Relaxed structures: WMoAl10

In WMoAl10, one Al atom in 30 (site 3 of 5) was replaced by Ga or In. All runs used one cell of 36 atoms, in which the atoms and the lattice relaxed.

Ga substituting for Al (site 3 of 5) in WMoAl10 (P312), 1 in 30, relaxed in PBE (VASP):
{"group": "R32", "cell": {"a": 8.517, "c": 26.61}, "sites": [["Al", "6c", 0, 0, 0.3333], ["Al", "9d", 0, 0.3342, 0], ["Al", "9e", 0, 0.3331, 0.5], ["Al", "9e", 0, 0.6666, 0.5], ["Al", "18f", 0.1077, 0.8867, 0.5833], ["Al", "18f", 0.1078, 0.8871, 0.2499], ["Al", "18f", 0.1081, 0.8874, 0.9166], ["Ga", "3a", 0, 0, 0], ["Mo", "3b", 0, 0, 0.5], ["Mo", "6c", 0, 0, 0.1666], ["W", "9d", 0, 0.6655, 0]]}

In substituting for Al (site 3 of 5) in WMoAl10 (P312), 1 in 30, relaxed in PBE (VASP):
{"group": "R32", "cell": {"a": 8.559, "c": 26.704}, "sites": [["Al", "6c", 0, 0, 0.3332], ["Al", "9d", 0, 0.3372, 0], ["Al", "9e", 0, 0.3317, 0.5], ["Al", "9e", 0, 0.6694, 0.5], ["Al", "18f", 0.1071, 0.8868, 0.5835], ["Al", "18f", 0.1076, 0.5576, 0.5816], ["Al", "18f", 0.1088, 0.8884, 0.2498], ["In", "3a", 0, 0, 0], ["Mo", "3b", 0, 0, 0.5], ["Mo", "6c", 0, 0, 0.167], ["W", "9d", 0, 0.66, 0]]}
